Relaxed structures: CrTi2HfN4

Biaxial strain was applied to CrTi2HfN4 in the (001) plane. Positive strain is tensile. Indices refer to the conventional cell of the ordered crystal (P2/m). On the hexagonal axes of the simpler crystal in which Cr and Hf aren't told apart, (001) is of the type {0001}. The atoms and the rest of the lattice relaxed, so that the only stress is the imposed one.

CrTi2HfN4 (P2/m), -0.8% biaxial strain in the (001) plane, spin-polarized, relaxed in LDA (VASP):
{"group": "P2/m", "cell": {"a": 5.069, "b": 2.993, "c": 5.211, "beta": 109.55}, "sites": [["Cr", "1f", 0, 0.5, 0.5], ["Hf", "1g", 0.5, 0, 0.5], ["N", "2m", 0.2414, 0, 0.7515], ["N", "2n", 0.2411, 0.5, 0.241], ["Ti", "1a", 0, 0, 0], ["Ti", "1e", 0.5, 0.5, 0]]}

CrTi2HfN4 (P2/m), +0.8% biaxial strain in the (001) plane, spin-polarized, relaxed in LDA (VASP):
{"group": "P2/m", "cell": {"a": 5.151, "b": 3.041, "c": 5.159, "beta": 110.02}, "sites": [["Cr", "1f", 0, 0.5, 0.5], ["Hf", "1g", 0.5, 0, 0.5], ["N", "2m", 0.2414, 0, 0.7511], ["N", "2n", 0.2415, 0.5, 0.2415], ["Ti", "1a", 0, 0, 0], ["Ti", "1e", 0.5, 0.5, 0]]}

CrTi2HfN4 (P2/m), +1.6% biaxial strain in the (001) plane, spin-polarized, relaxed in LDA (VASP):
{"group": "P2/m", "cell": {"a": 5.134, "b": 3.065, "c": 5.192, "beta": 110.25}, "sites": [["Cr", "1e", 0.5, 0.5, 0], ["Hf", "1g", 0.5, 0, 0.5], ["N", "2m", 0.249, 0, 0.7586], ["N", "2n", 0.2417, 0.5, 0.2417], ["Ti", "1a", 0, 0, 0], ["Ti", "1f", 0, 0.5, 0.5]]}

CrTi2HfN4 (P2/m), +1.6% biaxial strain in the (001) plane, other dimensions held, spin-polarized, relaxed in LDA (VASP):
{"group": "P2/m", "cell": {"a": 5.192, "b": 3.065, "c": 5.194, "beta": 110.08}, "sites": [["Cr", "1f", 0, 0.5, 0.5], ["Hf", "1g", 0.5, 0, 0.5], ["N", "2m", 0.2419, 0, 0.7511], ["N", "2n", 0.2422, 0.5, 0.242], ["Ti", "1a", 0, 0, 0], ["Ti", "1e", 0.5, 0.5, 0]]}
